Relaxed structures from a DFT study of Cl on N's site in Si2ON2 (Cmc21)

They can include metastable forms and reference structures, such as a clean host or a free molecule. Learned potentials proposed many of the starting structures, and made any amorphous part.

A periodic cell (ClN31O16Si32, charge -4), relaxed in HSE06:
80
Lattice="8.8846 -5.5009 0 -8.8846 -5.5009 0 0 -5.5009 -9.712" pbc="T T T"
Si -2.866 -12.958 -9.683
Si 2.866 -12.987 -9.664
Si -7.263 -10.222 -9.706
Si -1.559 -10.192 -9.688
Si 1.61 -10.188 -9.671
Si -2.864 -7.439 -9.708
Si 2.827 -7.417 -9.698
O -4.437 -12.635 -9.466
O 4.457 -12.6 -9.515
O 0.014 -9.877 -9.467
N 1.807 -6.28 -9.063
N -2.468 -14.469 -8.951
N 2.556 -14.488 -8.995
N 6.902 -11.679 -8.954
N -1.929 -11.708 -8.934
N 1.971 -11.693 -8.929
N -2.491 -8.95 -8.946
N 2.531 -8.946 -8.936
Si -1.524 -11.817 -7.256
Si -2.961 -9.12 -7.271
Si 6.093 -9.127 -7.259
Si 2.909 -8.975 -7.254
Si -1.566 -6.416 -7.28
Cl 0.22 -14.51 -7.204
Si 1.673 -11.803 -7.231
O -0.053 -6.887 -7.219
O -4.482 -9.472 -7.067
Si -6.222 -9.406 -7.137
O 4.498 -9.326 -7.066
Si 1.511 -6.056 -7.138
O 0.052 -11.783 -6.973
N -2.409 -13.102 -6.516
N 2.613 -12.999 -6.54
N -2.012 -10.343 -6.501
N 2.049 -10.255 -6.507
N -2.555 -7.618 -6.515
N 2.553 -7.48 -6.523
N -2.058 -4.961 -6.447
Si 1.561 -4.731 -5.121
Si -1.551 -10.185 -4.863
Si 1.626 -10.149 -4.857
Si -6.043 -7.473 -4.869
Si 6.069 -7.465 -4.855
Si 2.898 -7.375 -4.86
Si -2.907 -7.458 -4.846
Si -1.517 -4.743 -4.821
O 0.023 -9.84 -4.644
O 4.511 -7.154 -4.613
O -4.453 -7.152 -4.526
O -0.006 -4.465 -4.385
N -1.9 -11.709 -4.105
N 1.977 -11.653 -4.103
N -2.48 -8.963 -4.083
N 6.426 -8.97 -4.091
N 2.515 -8.897 -4.083
N -1.972 -6.241 -4.065
N -6.496 -8.884 -4.039
N 2.121 -6.129 -4.025
Si 2.83 -3.566 -2.452
Si -2.894 -9.108 -2.425
Si 2.883 -9.051 -2.413
Si -1.538 -6.368 -2.416
Si -7.25 -6.324 -2.431
Si 1.638 -6.294 -2.432
Si 7.345 -6.348 -2.432
Si -2.832 -3.603 -2.428
O 0.036 -12.116 -2.207
O -4.461 -9.399 -2.198
O 4.476 -9.36 -2.2
O 0.041 -6.65 -2.2
N -2.027 -10.382 -1.679
N 2.032 -10.334 -1.696
N -6.347 -7.571 -1.669
N 6.46 -7.612 -1.661
N -2.459 -7.614 -1.643
N 2.508 -7.559 -1.644
N -1.951 -4.866 -1.646
N 1.963 -4.809 -1.621
O 0.011 -9.893 -0.103
Si 7.332 -4.702 -0.025

A periodic cell (ClN31O16Si32, charge +2), relaxed in DD-RSH-CAM:
80
Lattice="8.8846 -5.5009 0 -8.8846 -5.5009 0 0 -5.5009 -9.712" pbc="T T T"
Si -2.76 -13.003 -9.709
Si 1.514 -10.109 -9.701
O 0.042 -15.484 -9.464
O -4.352 -12.792 -9.491
O 4.46 -12.65 -9.49
O -0.044 -9.876 -9.511
N 2.486 -14.349 -8.992
N -6.836 -11.678 -9.02
N 6.908 -11.723 -8.959
N -2.36 -14.48 -8.943
N -1.934 -11.718 -8.943
N 2.036 -11.568 -8.947
N -2.497 -8.97 -8.939
N 2.243 -8.705 -8.795
Si 1.468 -7.194 -7.79
Si -5.842 -8.827 -7.415
Si -1.538 -11.879 -7.281
Si 1.602 -11.768 -7.29
Si -2.83 -9.139 -7.272
Si 6.135 -9.146 -7.295
O -0.02 -6.985 -7.32
Si -1.571 -6.44 -7.32
O 4.537 -9.453 -7.165
Si 2.99 -9.132 -7.208
O 0.053 -12.115 -7.084
O -4.433 -9.425 -7.051
Cl -7.329 -10.194 -6.654
N -2.409 -13.153 -6.516
N 2.582 -12.978 -6.539
N -1.963 -10.395 -6.515
N 2.006 -10.312 -6.496
N -2.478 -7.64 -6.51
N 2.511 -7.628 -6.522
N -1.845 -4.916 -6.523
Si -1.561 -10.249 -4.85
Si 6.013 -7.473 -4.866
Si 2.861 -7.399 -4.855
Si 1.583 -10.159 -4.837
Si -2.836 -7.499 -4.837
Si -5.966 -7.383 -4.841
Si -1.62 -4.737 -4.82
O 0.008 -9.944 -4.657
O 4.437 -7.137 -4.705
O -4.402 -7.195 -4.604
Si 1.469 -4.613 -4.555
O -0.079 -4.368 -4.423
N -1.948 -11.748 -4.092
N 2.017 -11.649 -4.09
N -2.448 -8.995 -4.091
N 6.33 -8.993 -4.111
N -6.402 -8.881 -4.068
N 2.447 -8.881 -4.084
N -1.946 -6.245 -4.083
N 1.98 -6.136 -4.057
Si -2.807 -9.13 -2.424
Si 2.864 -9.043 -2.429
Si -1.564 -6.357 -2.415
Si 7.346 -6.385 -2.432
Si -7.285 -6.305 -2.434
Si 1.583 -6.29 -2.381
Si -2.891 -3.608 -2.429
Si 2.947 -3.548 -2.414
O 0.045 -12.148 -2.22
O -4.392 -9.379 -2.2
O 4.421 -9.329 -2.191
O 0.02 -6.543 -2.176
N -1.927 -10.389 -1.668
N 1.978 -10.303 -1.67
N -2.395 -7.645 -1.657
N 6.445 -7.631 -1.666
N -6.322 -7.544 -1.694
N 2.488 -7.531 -1.674
N -2.022 -4.877 -1.664
N 1.994 -4.76 -1.635
Si -5.893 -7.363 -0.081
Si 2.894 -7.341 -0.044
Si -7.281 -4.661 -0.013
Si -1.615 -4.715 -0.01
Si 7.357 -4.748 -0.011
Si -2.858 -1.969 -0.015

A periodic cell (ClN31O16Si32, charge +1, net moment 1 μB), relaxed in DD-RSH-CAM:
80
Lattice="8.8846 -5.5009 0 -8.8846 -5.5009 0 0 -5.5009 -9.712" pbc="T T T"
Si -2.811 -12.93 -9.698
Si -7.289 -10.258 -9.71
Si 7.348 -10.186 -9.689
Si -2.829 -7.439 -9.694
O 0.04 -15.429 -9.464
O 4.468 -12.705 -9.482
O -4.389 -12.641 -9.507
O 0.054 -9.929 -9.549
N 2.54 -14.45 -9.01
N 2.012 -11.702 -8.985
N 2.568 -8.973 -8.985
N 1.907 -6.308 -9.016
N -2.412 -14.42 -8.928
N -1.923 -11.674 -8.934
N 6.902 -11.666 -8.915
N -2.392 -8.924 -8.928
Si 1.139 -7.247 -7.728
Si -5.786 -8.863 -7.433
Si -1.519 -11.839 -7.275
Si 1.613 -11.822 -7.32
Si -2.766 -9.093 -7.272
Si 2.938 -9.139 -7.297
Si 6.062 -9.051 -7.271
Si -1.652 -6.304 -7.242
O 0.058 -12.149 -7.079
O -4.357 -9.418 -7.082
O 4.496 -9.352 -7.065
O -0.087 -6.546 -6.965
Cl -7.159 -10.247 -6.653
N 2.607 -13.017 -6.559
N 2.392 -7.673 -6.575
N -2.429 -13.071 -6.502
N 2.011 -10.361 -6.541
N -1.902 -10.341 -6.505
N 6.901 -10.311 -6.473
N -2.501 -7.587 -6.496
Si 1.606 -10.21 -4.876
Si 2.818 -7.457 -4.928
Si -5.968 -7.433 -4.855
Si 5.981 -7.419 -4.856
Si -1.539 -10.213 -4.834
Si -2.838 -7.463 -4.82
O 4.392 -7.14 -4.75
Si -1.643 -4.675 -4.805
O 0.036 -9.97 -4.644
O -4.41 -7.223 -4.584
Si 1.473 -4.66 -4.581
O -0.073 -4.363 -4.485
N -1.998 -11.687 -4.069
N 2.01 -11.701 -4.109
N -6.391 -8.933 -4.082
N -2.398 -8.942 -4.071
N 2.474 -8.942 -4.11
N 6.354 -8.915 -4.074
N -1.983 -6.184 -4.067
N 1.94 -6.205 -4.099
Si -2.799 -9.092 -2.41
Si 2.875 -9.106 -2.448
Si -7.281 -6.353 -2.441
Si 1.583 -6.36 -2.421
Si -1.566 -6.326 -2.409
Si 7.336 -6.343 -2.418
Si -2.873 -3.571 -2.402
Si 2.949 -3.589 -2.423
O 0.029 -12.14 -2.25
O -4.376 -9.38 -2.226
O 4.442 -9.348 -2.191
O 0.012 -6.584 -2.203
N 1.995 -10.363 -1.667
N -6.349 -7.601 -1.7
N 2.485 -7.602 -1.699
N 2.024 -4.851 -1.702
N -1.973 -4.831 -1.653
N -1.919 -10.346 -1.64
N -2.421 -7.597 -1.644
N 6.442 -7.586 -1.64
Si 2.902 -7.437 -0.066
Si -1.528 -4.686 -0.003
Si 1.621 -4.701 -0.035
Si 2.946 -1.956 -0.048

A periodic cell (ClN31O16Si32), relaxed in DD-RSH-CAM:
80
Lattice="8.8846 -5.5009 0 -8.8846 -5.5009 0 0 -5.5009 -9.712" pbc="T T T"
Si -2.922 -12.9 -9.693
O 4.43 -12.637 -9.662
Si 1.584 -10.251 -9.692
Si -7.301 -10.241 -9.664
Si 7.305 -10.126 -9.691
Si 2.8 -7.472 -9.66
O 0.012 -15.393 -9.496
O -4.504 -12.703 -9.489
O 0.015 -10.007 -9.498
N 2.545 -14.471 -8.975
N -2.309 -8.82 -8.967
N -2.462 -14.369 -8.915
N 1.975 -11.752 -8.926
N -2.062 -11.619 -8.934
N 6.839 -11.596 -8.913
N 2.42 -8.979 -8.91
N -6.923 -11.694 -8.836
Si -5.67 -8.891 -7.427
Si 1.52 -11.915 -7.281
Si -1.642 -11.772 -7.28
Si 5.966 -9.011 -7.266
Si -2.635 -8.862 -7.302
O -4.181 -8.405 -7.34
Si -1.572 -6.199 -7.261
Si 2.803 -9.127 -7.25
O -0.009 -6.411 -7.168
O -0.069 -12.09 -7.094
O 4.394 -9.299 -7.074
Si 1.57 -6.279 -7.103
Cl -4.985 -10.762 -6.779
N -2.54 -13.01 -6.498
N 1.984 -10.447 -6.498
N 6.839 -10.253 -6.482
N -1.997 -10.25 -6.519
N -6.553 -7.75 -6.507
N 2.324 -7.687 -6.433
N -2.164 -7.513 -6.383
Si -6.063 -7.574 -4.855
Si 1.485 -4.877 -4.948
Si 1.567 -10.299 -4.838
Si -1.593 -10.151 -4.843
Si 2.802 -7.552 -4.794
Si -2.857 -7.412 -4.831
Si 5.962 -7.406 -4.827
O -4.472 -7.276 -4.754
Si -1.639 -4.654 -4.822
O -0.004 -9.992 -4.649
O 4.376 -7.248 -4.601
O -0.053 -4.476 -4.646
N 1.964 -11.797 -4.075
N -2.057 -11.626 -4.082
N -6.467 -9.084 -4.126
N 2.45 -9.059 -4.053
N -2.442 -8.89 -4.052
N 6.414 -8.877 -4.06
N 1.917 -6.296 -4.05
N -2.098 -6.112 -4.029
Si 2.847 -9.155 -2.395
Si -2.896 -9.047 -2.407
Si -7.329 -6.395 -2.406
Si 1.51 -6.387 -2.406
Si -1.641 -6.288 -2.397
Si 7.282 -6.275 -2.431
Si 2.822 -3.657 -2.44
Si -2.879 -3.53 -2.406
O -0.034 -12.064 -2.243
O -4.471 -9.344 -2.245
O 4.435 -9.319 -2.187
O -0.072 -6.591 -2.203
N 2.367 -7.668 -1.663
N 6.422 -7.535 -1.669
N 2.006 -10.428 -1.613
N -1.99 -10.288 -1.639
N -6.5 -7.674 -1.625
N -2.528 -7.545 -1.639
N 1.988 -4.92 -1.635
N -1.997 -4.786 -1.641
Si 2.862 -7.455 -0.054
Si -1.563 -4.658 -0.001
Si -2.861 -1.866 -0.017

A periodic cell (ClN31O16Si32, charge -1, net moment 1 μB), relaxed in DD-RSH-CAM:
80
Lattice="8.8846 -5.5009 0 -8.8846 -5.5009 0 0 -5.5009 -9.712" pbc="T T T"
Si -2.873 -12.952 -9.689
Si -7.277 -10.167 -9.683
Si -1.566 -10.2 -9.697
Si 1.587 -10.164 -9.709
Si -2.829 -7.431 -9.707
Si 2.833 -7.39 -9.656
O -4.453 -12.667 -9.501
O 4.488 -12.613 -9.535
O 0.007 -9.924 -9.505
N 2.567 -14.406 -9.012
N 2.016 -11.65 -8.954
N -2.44 -14.446 -8.934
N -1.973 -11.692 -8.929
N 6.93 -11.674 -8.934
N -2.442 -8.929 -8.938
N 2.446 -8.898 -8.923
N -6.893 -11.608 -8.792
Si -1.544 -11.815 -7.268
Si 1.629 -11.76 -7.286
Si -2.866 -9.086 -7.279
Si 6.048 -9.094 -7.266
Si -6.013 -9.003 -7.305
Si 2.881 -9.028 -7.266
Si -1.6 -6.355 -7.261
Cl 0.397 -14.677 -7.179
O 0.042 -11.896 -7.059
O -4.432 -9.341 -7.105
O 4.459 -9.294 -7.096
O -0.045 -6.71 -7.067
Si 1.522 -6.255 -7.061
N 2.607 -12.955 -6.559
N -2.398 -13.103 -6.505
N 6.804 -10.41 -6.457
N -1.996 -10.338 -6.5
N 2.018 -10.283 -6.498
N -2.498 -7.602 -6.5
N 2.5 -7.563 -6.463
Si 1.551 -4.867 -5.025
Si -6.027 -7.465 -4.872
Si -1.564 -10.195 -4.849
Si 1.596 -10.194 -4.842
Si -2.894 -7.471 -4.837
Si 2.917 -7.478 -4.809
Si 6.075 -7.47 -4.845
Si -1.578 -4.759 -4.823
O 0.014 -9.926 -4.645
O -4.458 -7.228 -4.573
O 4.501 -7.24 -4.628
O -0.003 -4.623 -4.553
N -6.486 -8.987 -4.183
N -1.956 -11.693 -4.089
N 1.981 -11.7 -4.089
N -2.461 -8.956 -4.078
N 2.492 -8.968 -4.052
N 6.487 -8.952 -4.067
N -2.023 -6.228 -4.048
N 2.074 -6.217 -4.042
Si 2.804 -3.582 -2.485
Si -2.909 -9.089 -2.428
Si 2.904 -9.087 -2.393
Si -1.57 -6.363 -2.406
Si -7.294 -6.317 -2.42
Si 1.59 -6.329 -2.421
Si 7.312 -6.323 -2.426
Si -2.821 -3.59 -2.414
O -4.494 -9.318 -2.274
O 0.007 -12.042 -2.231
O 4.487 -9.326 -2.213
O 0.01 -6.624 -2.221
N -2.062 -10.363 -1.662
N 2.487 -7.578 -1.661
N 1.966 -4.828 -1.66
N 2.071 -10.37 -1.63
N -6.467 -7.596 -1.634
N -2.468 -7.612 -1.638
N 6.477 -7.604 -1.649
N -1.967 -4.862 -1.642
O 0.014 -9.954 -0.068
Si 2.913 -7.403 -0.016
Si 7.318 -4.692 -0.027

A periodic cell (ClN31O16Si32, charge -2), relaxed in DD-RSH-CAM:
80
Lattice="8.8846 -5.5009 0 -8.8846 -5.5009 0 0 -5.5009 -9.712" pbc="T T T"
Si -2.869 -12.957 -9.699
Si 2.883 -12.945 -9.672
Si -1.562 -10.208 -9.696
Si 1.601 -10.178 -9.701
Si -7.288 -10.17 -9.62
Si 2.824 -7.388 -9.626
O -4.448 -12.67 -9.503
O 4.47 -12.656 -9.535
O 0.012 -9.937 -9.505
N -2.452 -14.459 -8.955
N 6.888 -11.685 -8.954
N 2.53 -14.423 -8.899
N -1.968 -11.703 -8.93
N 2.016 -11.655 -8.918
N -2.459 -8.95 -8.939
N 2.455 -8.915 -8.909
N -6.926 -11.641 -8.774
Cl 0.262 -14.616 -7.303
Si -1.547 -11.819 -7.267
Si -2.925 -9.106 -7.278
Si 2.9 -9.053 -7.256
Si 6.07 -9.12 -7.279
Si -1.641 -6.406 -7.286
Si 1.628 -11.757 -7.247
O -0.132 -6.924 -7.167
O -4.475 -9.374 -7.088
O 4.481 -9.322 -7.11
Si -6.093 -9.042 -7.106
O 0.033 -11.856 -7.034
Si 1.405 -6.372 -7.05
N -2.385 -13.123 -6.52
N 2.586 -12.921 -6.49
N 6.803 -10.451 -6.472
N -2.032 -10.351 -6.501
N 2.023 -10.278 -6.47
N -2.568 -7.617 -6.507
N 2.499 -7.609 -6.464
Si 1.674 -4.787 -5.261
Si -1.584 -10.193 -4.856
Si 6.106 -7.502 -4.859
Si -1.483 -4.765 -4.869
Si 1.585 -10.158 -4.821
Si 2.931 -7.46 -4.821
Si -6.029 -7.414 -4.802
Si -2.901 -7.448 -4.836
O -0.009 -9.901 -4.662
O 4.531 -7.312 -4.652
O 0.093 -4.589 -4.695
O -4.445 -7.142 -4.538
N -1.955 -11.703 -4.098
N -2.485 -8.952 -4.083
N 6.555 -8.973 -4.08
N -6.483 -8.894 -4.098
N -1.957 -6.23 -4.075
N 2.177 -6.128 -4.1
N 1.988 -11.633 -4.035
N 2.457 -8.921 -4.023
Si 1.658 -6.284 -2.479
Si 2.799 -3.529 -2.456
Si -2.913 -9.077 -2.427
Si 2.907 -9.064 -2.374
Si -1.52 -6.363 -2.428
Si -7.288 -6.275 -2.373
Si 7.309 -6.322 -2.431
Si -2.796 -3.607 -2.438
O 4.504 -9.315 -2.259
O 0.068 -6.593 -2.286
O 0.004 -11.993 -2.221
O -4.491 -9.252 -2.224
N -2.096 -10.374 -1.673
N 6.488 -7.621 -1.66
N 2.102 -10.342 -1.573
N -6.484 -7.564 -1.587
N -2.423 -7.607 -1.644
N 2.492 -7.56 -1.636
N -1.95 -4.876 -1.648
N 1.993 -4.813 -1.645
O 0.001 -9.992 -0.138
Si 7.307 -4.709 -0.039
Si -2.851 -1.956 -0.009

A periodic cell (ClN31O16Si32, charge -3, net moment 1 μB), relaxed in DD-RSH-CAM:
80
Lattice="8.8846 -5.5009 0 -8.8846 -5.5009 0 0 -5.5009 -9.712" pbc="T T T"
Si -2.87 -12.963 -9.687
Si 2.882 -12.969 -9.676
Si -7.27 -10.191 -9.667
Si -1.561 -10.207 -9.689
Si 1.608 -10.193 -9.682
Si -2.846 -7.447 -9.707
Si 2.819 -7.406 -9.654
O -4.446 -12.688 -9.502
O 4.472 -12.657 -9.546
O 0.014 -9.95 -9.501
N 2.531 -14.444 -8.952
N -2.446 -14.46 -8.942
N -6.976 -11.697 -8.904
N -1.968 -11.704 -8.923
N 2.018 -11.676 -8.92
N 6.887 -11.674 -8.941
N -2.443 -8.942 -8.935
N 2.47 -8.929 -8.915
Cl 0.226 -14.593 -7.266
Si -1.539 -11.82 -7.259
Si -2.914 -9.098 -7.27
Si 6.075 -9.117 -7.265
Si 2.898 -9.025 -7.254
Si -1.597 -6.392 -7.274
Si 1.648 -11.788 -7.244
O -0.083 -6.851 -7.198
O -4.452 -9.348 -7.096
O 4.485 -9.3 -7.106
Si -6.137 -9.21 -7.118
Si 1.472 -6.213 -7.082
O 0.041 -11.838 -7.037
N -2.391 -13.114 -6.507
N 2.567 -12.983 -6.512
N -2.023 -10.353 -6.494
N 2.046 -10.285 -6.48
N -2.514 -7.617 -6.493
N 2.506 -7.564 -6.486
N -2.085 -4.946 -6.449
Si 1.614 -4.762 -5.173
Si -1.568 -10.196 -4.854
Si 6.08 -7.485 -4.851
Si 1.607 -10.165 -4.835
Si -6.044 -7.461 -4.834
Si -2.901 -7.46 -4.835
Si 2.906 -7.424 -4.838
Si -1.514 -4.756 -4.835
O 0.009 -9.905 -4.666
O 4.512 -7.262 -4.65
O -4.453 -7.189 -4.565
O 0.032 -4.561 -4.542
N -1.948 -11.702 -4.088
N 1.999 -11.648 -4.064
N -2.466 -8.958 -4.07
N 6.497 -8.965 -4.076
N -1.994 -6.228 -4.055
N 2.154 -6.132 -4.053
N -6.511 -8.885 -4.042
N 2.469 -8.911 -4.048
Si 1.645 -6.286 -2.452
Si -2.902 -9.086 -2.416
Si 2.893 -9.056 -2.393
Si -1.534 -6.358 -2.418
Si -7.271 -6.297 -2.402
Si 7.323 -6.329 -2.423
Si -2.814 -3.595 -2.427
Si 2.811 -3.539 -2.439
O 0.049 -6.591 -2.257
O 0.018 -12.014 -2.228
O -4.476 -9.283 -2.217
O 4.49 -9.301 -2.241
N -2.075 -10.378 -1.663
N 2.08 -10.342 -1.631
N -6.447 -7.57 -1.61
N -2.425 -7.611 -1.633
N 2.485 -7.562 -1.641
N 6.493 -7.618 -1.648
N -1.968 -4.869 -1.638
N 1.995 -4.817 -1.623
O 0.008 -9.967 -0.121
Si 7.322 -4.705 -0.024

A periodic cell (ClN31O16Si32, charge -4), relaxed in DD-RSH-CAM:
80
Lattice="8.8846 -5.5009 0 -8.8846 -5.5009 0 0 -5.5009 -9.712" pbc="T T T"
Si -2.863 -12.965 -9.684
Si 2.868 -12.996 -9.668
Si -7.262 -10.229 -9.696
Si -1.557 -10.201 -9.689
Si 1.617 -10.203 -9.674
Si -2.854 -7.445 -9.702
Si 2.829 -7.431 -9.695
O 4.463 -12.669 -9.551
O -4.434 -12.697 -9.505
O 0.018 -9.944 -9.511
N 2.524 -14.477 -8.985
N 1.855 -6.272 -9.048
N -2.44 -14.459 -8.939
N -1.959 -11.702 -8.923
N 2.006 -11.692 -8.923
N 6.866 -11.668 -8.936
N -2.44 -8.939 -8.934
N 2.499 -8.947 -8.927
Si -1.528 -11.811 -7.255
Si -2.935 -9.102 -7.27
Si 6.083 -9.11 -7.258
Si 2.901 -8.985 -7.255
Si -1.569 -6.387 -7.273
Cl 0.196 -14.502 -7.204
Si 1.667 -11.797 -7.237
O -0.05 -6.789 -7.24
Si -6.198 -9.393 -7.132
O -4.462 -9.382 -7.117
O 4.493 -9.28 -7.101
Si 1.536 -6.058 -7.129
O 0.048 -11.775 -7.032
N -2.396 -13.098 -6.505
N 2.571 -12.997 -6.527
N -2.026 -10.347 -6.491
N 2.063 -10.267 -6.492
N -2.502 -7.619 -6.497
N 2.522 -7.51 -6.505
N -2.083 -4.943 -6.44
Si 1.572 -4.743 -5.113
Si -1.554 -10.197 -4.858
Si -6.05 -7.491 -4.865
Si 6.063 -7.468 -4.852
Si 2.889 -7.391 -4.852
Si 1.627 -10.166 -4.849
Si -2.899 -7.466 -4.841
Si -1.528 -4.745 -4.819
O 0.022 -9.91 -4.672
O -4.452 -7.227 -4.567
O 4.502 -7.218 -4.644
O -0.01 -4.524 -4.427
N -1.941 -11.701 -4.086
N 2.012 -11.655 -4.088
N -2.442 -8.955 -4.069
N 6.454 -8.957 -4.078
N 2.478 -8.899 -4.069
N -2.009 -6.227 -4.051
N -6.531 -8.878 -4.016
N 2.141 -6.136 -4.012
Si -2.884 -9.095 -2.419
Si 2.875 -9.049 -2.409
Si -1.542 -6.353 -2.415
Si -7.25 -6.316 -2.426
Si 1.638 -6.291 -2.429
Si 7.341 -6.336 -2.423
Si -2.833 -3.588 -2.424
Si 2.83 -3.557 -2.446
O 0.033 -12.054 -2.241
O -4.454 -9.331 -2.231
O 4.474 -9.296 -2.231
O 0.036 -6.588 -2.228
N -2.043 -10.377 -1.664
N 2.05 -10.337 -1.679
N -6.385 -7.578 -1.654
N -2.427 -7.615 -1.634
N 2.472 -7.57 -1.635
N 6.488 -7.614 -1.647
N -1.982 -4.864 -1.637
N 2.002 -4.821 -1.613
O 0.009 -9.963 -0.082
Si 7.33 -4.708 -0.014

A periodic cell (ClN31O16Si32), relaxed in HSE06:
80
Lattice="8.8846 -5.5009 0 -8.8846 -5.5009 0 0 -5.5009 -9.712" pbc="T T T"
Si 2.857 -12.991 -9.673
Si -7.241 -10.228 -9.666
Si 7.371 -10.135 -9.698
Si 2.865 -7.503 -9.691
Si -2.873 -7.358 -9.694
O 0.023 -9.812 -9.627
O 0.068 -15.404 -9.462
O -4.456 -12.691 -9.451
O 4.421 -12.584 -9.463
N 1.867 -11.736 -8.993
N -2.091 -11.565 -8.974
N 2.504 -14.457 -8.853
N -2.394 -14.363 -8.945
N -6.898 -11.748 -8.921
N 6.924 -11.614 -8.928
N 2.516 -9.025 -8.938
N -2.429 -8.841 -8.924
Si 1.231 -11.666 -7.429
Si -1.797 -11.603 -7.299
O -0.244 -11.115 -7.288
Si 2.945 -9.193 -7.281
Si 6.104 -9.02 -7.281
Si -2.893 -8.943 -7.266
Si 1.637 -6.401 -7.251
Si -1.519 -6.265 -7.27
O 4.537 -9.387 -7.061
O -4.458 -9.182 -7.129
Si -6.048 -9.025 -7.107
O 0.043 -6.628 -7.042
Cl 0.517 -13.553 -6.851
N -2.448 -12.991 -6.525
N 2.14 -10.538 -6.507
N 7.035 -10.246 -6.511
N 2.484 -7.714 -6.509
N -2.439 -7.482 -6.496
N -2.288 -10.255 -6.386
N 2.085 -4.944 -6.442
Si -5.952 -7.619 -4.965
Si 1.623 -10.325 -4.862
Si -1.585 -10.137 -4.837
O 0.037 -9.946 -4.75
Si 2.881 -7.553 -4.842
Si -2.825 -7.382 -4.829
Si 6.04 -7.38 -4.845
Si 1.638 -4.808 -4.792
Si -1.514 -4.64 -4.827
O -4.419 -7.159 -4.645
O 4.446 -7.18 -4.624
O 0.071 -4.444 -4.549
N 1.97 -11.854 -4.138
N -1.966 -11.631 -4.061
N -6.32 -9.063 -4.069
N 2.519 -9.067 -4.086
N 6.477 -8.87 -4.093
N 1.956 -6.332 -4.068
N -1.96 -6.12 -4.069
N -2.377 -8.849 -4.038
Si 2.895 -9.168 -2.41
Si -2.804 -9.039 -2.398
Si -7.271 -6.431 -2.44
Si 1.589 -6.426 -2.399
Si -1.564 -6.282 -2.408
Si 7.341 -6.298 -2.407
Si 2.939 -3.656 -2.413
Si -2.838 -3.525 -2.433
O 0.023 -12.165 -2.199
O -4.365 -9.41 -2.166
O 4.486 -9.387 -2.207
O 0 -6.639 -2.154
N -1.874 -10.279 -1.653
N -2.489 -7.52 -1.654
N 6.391 -7.52 -1.652
N 2.047 -4.924 -1.679
N -1.935 -4.767 -1.681
N 2.034 -10.435 -1.638
N -6.399 -7.678 -1.644
N 2.465 -7.687 -1.63
Si 1.584 -4.704 -0.057
Si -2.878 -7.39 0.001
Si -1.571 -4.595 -0.018

A periodic cell (ClN31O16Si32), relaxed in DD-RSH-CAM:
80
Lattice="8.8846 -5.5009 0 -8.8846 -5.5009 0 0 -5.5009 -9.712" pbc="T T T"
Si 2.858 -12.989 -9.663
Si -7.243 -10.223 -9.661
Si 7.364 -10.145 -9.69
O 0.012 -9.889 -9.66
Si 2.856 -7.497 -9.689
Si -2.862 -7.377 -9.694
O 0.062 -15.45 -9.49
O -4.459 -12.759 -9.5
O 4.431 -12.645 -9.496
N 1.898 -11.721 -8.969
N -2.139 -11.57 -8.968
N -2.384 -14.367 -8.932
N -6.868 -11.728 -8.906
N 6.904 -11.618 -8.92
N 2.466 -9.001 -8.929
N -2.395 -8.844 -8.915
N 2.481 -14.444 -8.838
Si 1.223 -11.643 -7.426
Si -1.804 -11.615 -7.305
O -0.262 -11.149 -7.344
Si 2.919 -9.165 -7.283
Si -2.863 -8.952 -7.263
Si 6.082 -9.021 -7.279
Si -1.525 -6.257 -7.269
O -4.424 -9.172 -7.169
Si 1.638 -6.378 -7.245
O 4.508 -9.339 -7.097
Si -6.004 -9.038 -7.108
O 0.045 -6.549 -7.07
Cl 0.576 -13.513 -6.771
N -2.449 -12.999 -6.522
N 2.107 -10.502 -6.508
N 6.985 -10.257 -6.498
N 2.457 -7.699 -6.495
N -2.401 -7.5 -6.487
N -6.77 -10.437 -6.432
N -2.269 -10.266 -6.384
Si 1.62 -10.324 -4.856
Si -5.928 -7.622 -4.938
Si -1.585 -10.161 -4.829
O 0.031 -10.024 -4.753
Si 2.873 -7.546 -4.836
Si -2.801 -7.404 -4.825
Si 6.034 -7.4 -4.845
Si 1.639 -4.805 -4.793
Si -1.521 -4.653 -4.826
O -4.387 -7.226 -4.645
O 4.445 -7.242 -4.648
O 0.066 -4.498 -4.601
N 2.022 -11.83 -4.121
N -2.002 -11.64 -4.054
N -6.359 -9.047 -4.054
N 2.477 -9.045 -4.077
N 6.496 -8.875 -4.081
N -1.97 -6.126 -4.062
N -2.344 -8.86 -4.027
N 1.988 -6.309 -4.049
Si 2.886 -9.145 -2.409
Si -2.801 -9.042 -2.397
Si -7.265 -6.41 -2.436
Si 1.596 -6.407 -2.39
Si -1.562 -6.279 -2.406
Si 7.338 -6.295 -2.41
Si 2.93 -3.636 -2.408
Si -2.839 -3.525 -2.429
O 0.027 -12.093 -2.246
O -4.372 -9.34 -2.204
O 4.476 -9.313 -2.243
O 0.007 -6.571 -2.184
N 2.074 -4.917 -1.663
N -1.977 -4.784 -1.669
N 2.058 -10.423 -1.627
N -1.912 -10.297 -1.636
N -6.43 -7.673 -1.632
N 2.439 -7.68 -1.611
N -2.448 -7.537 -1.646
N 6.432 -7.536 -1.642
Si 1.58 -4.707 -0.053
Si -2.88 -7.408 -0.004
Si -1.582 -4.618 -0.016
